Relaxed structures: Ru2ZnSi

Films of Ru2ZnSi with (110) faces were cut to different thicknesses. Each has the bulk's composition, and bare surfaces. Indices refer to the conventional cell of the ordered crystal (P4/mmm). The in-plane lattice was held at the bulk's, and all atoms relaxed.

The (110) surface of Ru2ZnSi (P4/mmm), 4.1 Å film, relaxed in PBEsol (VASP):
8
Lattice="6.0273 0 0 0 4.1158 0 0 0 15.0558" pbc="T T F"
Zn 3.014 2.058 6.419
Ru 1.384 0 6.545
Ru 4.643 0 6.545
Si 0 2.058 6.508
Si 0 0 8.547
Ru 1.384 2.058 8.511
Ru 4.643 2.058 8.511
Zn 3.014 0 8.637
